Crystal record: LuNiP2 (P4/nmm)

LuNiP2 was modelled from LuCuSb2 (P4/nmm) by replacing Sb by P, then replacing Cu by Ni.

The geometry is from r2SCAN (our DFT code, 500 eV cutoff) under symmetry constraints. Values from the hybrid HSE06 (our DFT code), PBEsol (our DFT code) and the machine-learned potential MACE-MPA-0 follow a separate relaxation.

Computing times, on virtual CPUs of a shared AMD EPYC server
Method | k-points | One run
r2SCAN (our DFT code) | 10×10×4 | 64 s on 1 CPU
r2SCAN (VASP) | 10×10×4 | not given
PBEsol (our DFT code) | 10×10×4 | 40 s on 1 CPU
r2SCAN (our DFT code, second run) | 10×10×4 | 40 s on 1 CPU
HSE06 (our DFT code) | 8×8×3 | 57 s on 4 CPUs
HISS (our DFT code) | 8×8×3 | 54 s on 4 CPUs
MACE-MPA-0 | n/a | under 1 s on 1 CPU
One run is the wall time to compute the 8-atom cell from scratch, at fixed geometry with those k-points, plus any analysis of its bands, orbitals and charges, which differs between methods.

The properties listed below are for a state with no moment on Ni. The formation energy's elemental references include orthorhombic P. HSE06 tends to make a metal's bands too wide and its moments too large, so a GGA is often nearer to measurement. The density of states is a broadened average over interpolated bands, and can be 20% or more from the value at the Fermi level itself.

Property | Method and value
Formation energy (eV/atom) | r2SCAN gives −1.033, HSE06 gives −1.007, PBEsol gives −1.037, MACE-MPA-0 gives −0.939
Volume per atom (Å³) | r2SCAN gives 15.54, HSE06 gives 15.57, PBEsol gives 15.07, MACE-MPA-0 gives 15.85
Density of states at E_F (states/eV per atom) | r2SCAN gives 0.67, HSE06 gives 0.39, PBEsol gives 0.75
Highest phonon at Γ (cm⁻¹) | PBEsol gives 352, MACE-MPA-0 gives 327

It has no band gap in r2SCAN. It has none in HSE06 or HISS either.

At 0 K, HSE06 finds it unstable, with imaginary vibration at the zone centre (down to 97i cm⁻¹).

The crystal is tetragonal (P4/nmm). Its primitive cell in extended XYZ format, in Å:
8
Lattice="3.6818 0 0 0 3.6818 0 0 0 9.1686" pbc="T T T"
Ni 0 0 0
Ni 1.841 1.841 0
P 0 0 4.584
P 1.841 1.841 4.584
P 1.841 0 7.887
P 0 1.841 1.282
Lu 1.841 0 2.46
Lu 0 1.841 6.709